Relaxed structures: MnFe2PtNi2

In MnFe2PtNi2, every Ni atom was replaced by Co or Pd. Each began in the structure of MnFe2PtNi2, and the atoms and the lattice relaxed within its symmetry.

MnFe2PtPd2 (P2/m), held on the lattice of MnFe2PtNi2, spin-polarized, relaxed in PBEsol (VASP):
{"group": "P2/m", "cell": {"a": 4.412, "b": 2.6, "c": 6.237, "beta": 90.9}, "sites": [["Fe", "2m", 0.3401, 0, 0.6624], ["Mn", "1a", 0, 0, 0], ["Pd", "2n", 0.162, 0.5, 0.335], ["Pt", "1e", 0.5, 0.5, 0]]}
